Relaxed structures: BiFeO3

A uniaxial stress strained BiFeO3 along [0001]. Positive strain is tensile. The atoms and the rest of the lattice relaxed, so that the only stress is the imposed one.

BiFeO3 (R3c), spin-polarized, relaxed in TM (VASP):
{"group": "R3c", "cell": {"a": 5.576, "c": 13.644}, "sites": [["Bi", "6a", 0, 0, 0.0061], ["Fe", "6a", 0, 0, 0.278], ["O", "18b", 0.0177, 0.4382, 0.0467]]}

BiFeO3 (R3c), -0.5% uniaxial strain along [0001], spin-polarized, relaxed in HSE06 (our DFT code):
{"group": "R3c", "cell": {"a": 5.58, "c": 13.913}, "sites": [["Bi", "6a", 0, 0, 0.0022], ["Fe", "6a", 0, 0, 0.2211], ["O", "18b", 0.113, 0.3517, 0.2842]]}

BiFeO3 (R3c), -0.5% uniaxial strain along [0001], spin-polarized, relaxed in PBEsol (our DFT code):
{"group": "R3c", "cell": {"a": 5.549, "c": 13.581}, "sites": [["Bi", "6a", 0, 0, 0.0048], ["Fe", "6a", 0, 0, 0.2773], ["O", "18b", 0.0173, 0.436, 0.0474]]}

BiFeO3 (R3c), -0.5% uniaxial strain along [0001], spin-polarized, relaxed in r2SCAN (our DFT code):
{"group": "R3c", "cell": {"a": 5.581, "c": 13.798}, "sites": [["Bi", "6a", 0, 0, 0.0009], ["Fe", "6a", 0, 0, 0.2783], ["O", "18b", 0.018, 0.4419, 0.0483]]}

BiFeO3 (R3c), -0.5% uniaxial strain along [0001], spin-polarized, relaxed in TM (VASP):
{"group": "R3c", "cell": {"a": 5.581, "c": 13.573}, "sites": [["Bi", "6a", 0, 0, 0.0067], ["Fe", "6a", 0, 0, 0.2778], ["O", "18b", 0.0179, 0.4378, 0.0466]]}

BiFeO3 (R3c), -1% uniaxial strain along [0001], spin-polarized, relaxed in HSE06 (our DFT code):
{"group": "R3c", "cell": {"a": 5.583, "c": 13.844}, "sites": [["Bi", "6a", 0, 0, 0.0016], ["Fe", "6a", 0, 0, 0.2213], ["O", "18b", 0.1124, 0.3521, 0.2843]]}

BiFeO3 (R3c), -1% uniaxial strain along [0001], spin-polarized, relaxed in r2SCAN (our DFT code):
{"group": "R3c", "cell": {"a": 5.584, "c": 13.729}, "sites": [["Bi", "6a", 0, 0, 0.4984], ["Fe", "6a", 0, 0, 0.2219], ["O", "18b", 0.1075, 0.3515, 0.2852]]}

BiFeO3 (R3c), -1% uniaxial strain along [0001], spin-polarized, relaxed in TM (VASP):
{"group": "R3c", "cell": {"a": 5.586, "c": 13.505}, "sites": [["Bi", "6a", 0, 0, 0.0073], ["Fe", "6a", 0, 0, 0.2775], ["O", "18b", 0.0181, 0.4374, 0.0465]]}

BiFeO3 (R3c), -1.5% uniaxial strain along [0001], spin-polarized, relaxed in HSE06 (our DFT code):
{"group": "R3c", "cell": {"a": 5.587, "c": 13.774}, "sites": [["Bi", "6a", 0, 0, 0.4991], ["Fe", "6a", 0, 0, 0.2786], ["O", "18b", 0.0189, 0.445, 0.0489]]}

BiFeO3 (R3c), -1.5% uniaxial strain along [0001], spin-polarized, relaxed in PBEsol (our DFT code):
{"group": "R3c", "cell": {"a": 5.558, "c": 13.444}, "sites": [["Bi", "6a", 0, 0, 0.006], ["Fe", "6a", 0, 0, 0.2769], ["O", "18b", 0.0176, 0.4356, 0.0471]]}

BiFeO3 (R3c), -1.5% uniaxial strain along [0001], spin-polarized, relaxed in r2SCAN (our DFT code):
{"group": "R3c", "cell": {"a": 5.589, "c": 13.659}, "sites": [["Bi", "6a", 0, 0, 0.0022], ["Fe", "6a", 0, 0, 0.278], ["O", "18b", 0.0183, 0.4404, 0.048]]}

BiFeO3 (R3c), -1.5% uniaxial strain along [0001], spin-polarized, relaxed in TM (VASP):
{"group": "R3c", "cell": {"a": 5.592, "c": 13.436}, "sites": [["Bi", "6a", 0, 0, 0.0079], ["Fe", "6a", 0, 0, 0.2773], ["O", "18b", 0.0182, 0.437, 0.0463]]}

BiFeO3 (R3c), -1.5% uniaxial strain along [0001], other dimensions held, spin-polarized, relaxed in HSE06 (our DFT code):
{"group": "R3c", "cell": {"a": 5.578, "c": 13.774}, "sites": [["Bi", "6a", 0, 0, 0.4993], ["Fe", "6a", 0, 0, 0.2787], ["O", "18b", 0.0188, 0.4446, 0.0487]]}

BiFeO3 (R3c), -1.5% uniaxial strain along [0001], other dimensions held, spin-polarized, relaxed in PBEsol (our DFT code):
{"group": "R3c", "cell": {"a": 5.544, "c": 13.444}, "sites": [["Bi", "6a", 0, 0, 0.0063], ["Fe", "6a", 0, 0, 0.2769], ["O", "18b", 0.0177, 0.4356, 0.047]]}

BiFeO3 (R3c), -1.5% uniaxial strain along [0001], other dimensions held, spin-polarized, relaxed in r2SCAN (our DFT code):
{"group": "R3c", "cell": {"a": 5.578, "c": 13.659}, "sites": [["Bi", "6a", 0, 0, 0.0025], ["Fe", "6a", 0, 0, 0.2781], ["O", "18b", 0.0183, 0.4406, 0.0479]]}
